Relaxed structures: PtCoO2

Superlattices of PtCoO2 and CuCoO2 were built with (11-20) interfaces. Each has n planes of Pt and then n of Cu, and n was varied. Each stands free: its atoms and lattice relaxed, so the two kinds of layer share one in-plane lattice. The two pure crystals are given unstrained, in the same structure.

PtCoO2 (R-3m), relaxed in vdW-DF3-opt2 (Quantum ESPRESSO):
{"group": "R-3m", "cell": {"a": 2.827, "c": 17.852}, "sites": [["Co", "3a", 0, 0, 0], ["O", "6c", 0, 0, 0.3877], ["Pt", "3b", 0, 0, 0.5]]}

CuPtCo2O4 (P2/m), 1 + 1 superlattice, relaxed in PBEsol (VASP):
{"group": "P2/m", "cell": {"a": 4.856, "b": 2.79, "c": 6.05, "beta": 105.59}, "sites": [["Co", "1a", 0, 0, 0], ["Co", "1e", 0.5, 0.5, 0], ["Cu", "1g", 0.5, 0, 0.5], ["O", "2m", 0.3902, 0, 0.1707], ["O", "2n", 0.113, 0.5, 0.8369], ["Pt", "1f", 0, 0.5, 0.5]]}

CuPtCo2O4 (P2/m), 1 + 1 superlattice, relaxed in vdW-DF3-opt2 (Quantum ESPRESSO):
{"group": "P2/m", "cell": {"a": 4.886, "b": 2.808, "c": 6.086, "beta": 105.6}, "sites": [["Co", "1a", 0, 0, 0], ["Co", "1e", 0.5, 0.5, 0], ["Cu", "1g", 0.5, 0, 0.5], ["O", "2m", 0.3905, 0, 0.1711], ["O", "2n", 0.1132, 0.5, 0.8375], ["Pt", "1f", 0, 0.5, 0.5]]}

CuPtCo2O4 (P2/c), 2 + 2 superlattice, relaxed in PBEsol (VASP):
{"group": "P2/c", "cell": {"a": 6.049, "b": 5.591, "c": 4.855, "beta": 105.49}, "sites": [["Co", "2e", 0, 0.1261, 0.75], ["Co", "2e", 0, 0.3769, 0.25], ["Cu", "2f", 0.5, 0.3753, 0.75], ["O", "4g", 0.1633, 0.1251, 0.1378], ["O", "4g", 0.1698, 0.3768, 0.6392], ["Pt", "2f", 0.5, 0.1206, 0.25]]}

CuPtCo2O4 (P2/c), 2 + 2 superlattice, relaxed in vdW-DF3-opt2 (Quantum ESPRESSO):
{"group": "P2/c", "cell": {"a": 6.084, "b": 5.627, "c": 4.885, "beta": 105.49}, "sites": [["Co", "2e", 0, 0.1262, 0.75], ["Co", "2e", 0, 0.3769, 0.25], ["Cu", "2f", 0.5, 0.3761, 0.75], ["O", "4g", 0.1628, 0.125, 0.1378], ["O", "4g", 0.1702, 0.3768, 0.6392], ["Pt", "2f", 0.5, 0.1208, 0.25]]}

CuCoO2 (R-3m), relaxed in vdW-DF3-opt2 (Quantum ESPRESSO):
{"group": "R-3m", "cell": {"a": 2.836, "c": 16.947}, "sites": [["Co", "3a", 0, 0, 0], ["Cu", "3b", 0, 0, 0.5], ["O", "6c", 0, 0, 0.3908]]}
